Computed properties of BaPb5O6 (C2/m)

BaPb5O6 was built from BaSr5O6 (C2/m) by replacing Sr by Pb.

Method
We optimised the atoms and lattice with plane-wave HSE06 in VASP, keeping the symmetry. We then ran MS2 (VASP) on the result. For comparison we relaxed it with r2SCAN (VASP) and the machine-learned potential MACE-MPA-0.

Computing times, on virtual CPUs of a shared Intel Xeon server
Method | k-points | One run
HSE06 (VASP) | 3×3×3 | 27 min on 16 CPUs
r2SCAN (VASP) | 5×5×4 | 4.2 min on 4 CPUs
MS2 (VASP) | 5×5×4 | 6.8 min on 1 CPU
MACE-MPA-0 | n/a | under 1 s on 1 CPU
One run is the wall time to compute the 12-atom cell from scratch, at fixed geometry with those k-points, plus any analysis of its bands, orbitals and charges, which differs between methods. Semilocal runs correct the energies, forces and stresses of HSE06 (VASP) for a coarse k-mesh, and a single run's time leaves them out.

A machine-learned potential finds that this structure, once disturbed, distorts and gains at least 107 meV per atom. Spin-orbit coupling is left out of the properties listed below, though the crystal holds Pb. The HSE06 k-mesh is coarse, which can put its gap about 0.05 eV off.

Properties
Band gap (eV): HSE06 gives 1.46, r2SCAN gives 0.93, MS2 gives 0.64
Formation energy (eV/atom): HSE06 gives −1.170, r2SCAN gives −1.387, MACE-MPA-0 gives −1.374
Volume per atom (Å³): HSE06 gives 19.25, r2SCAN gives 19.01, MACE-MPA-0 gives 19.95
Harmonic-mean electron mass (m_e): HSE06 gives 0.308, r2SCAN gives 0.285
Harmonic-mean hole mass (m_e): HSE06 gives 0.72

In HSE06 the gap is indirect.

Stability
At 0 K, MACE-MPA-0 finds it unstable, with imaginary vibration at the zone centre (down to 183i cm⁻¹).

Structure
The crystal is monoclinic (C2/m). Its primitive cell in extended XYZ format, in Å:
12
Lattice="3.3063 -5.5781 0.1294 3.3063 5.5781 0.1294 -1.9481 0 6.1879" pbc="T T T"
O 0.431 0 5.2
O 4.233 0 1.247
O 3.311 -1.901 4.57
O 1.353 1.901 1.876
O 1.353 -1.901 1.876
O 3.311 1.901 4.57
Pb 2.332 0 3.223
Pb 3.306 -1.763 0.129
Pb 3.306 1.763 0.129
Pb 2.332 -3.49 3.223
Pb 2.332 3.49 3.223
Ba 0 0 0

Ba has 6 O at 2.58 to 2.99 Å.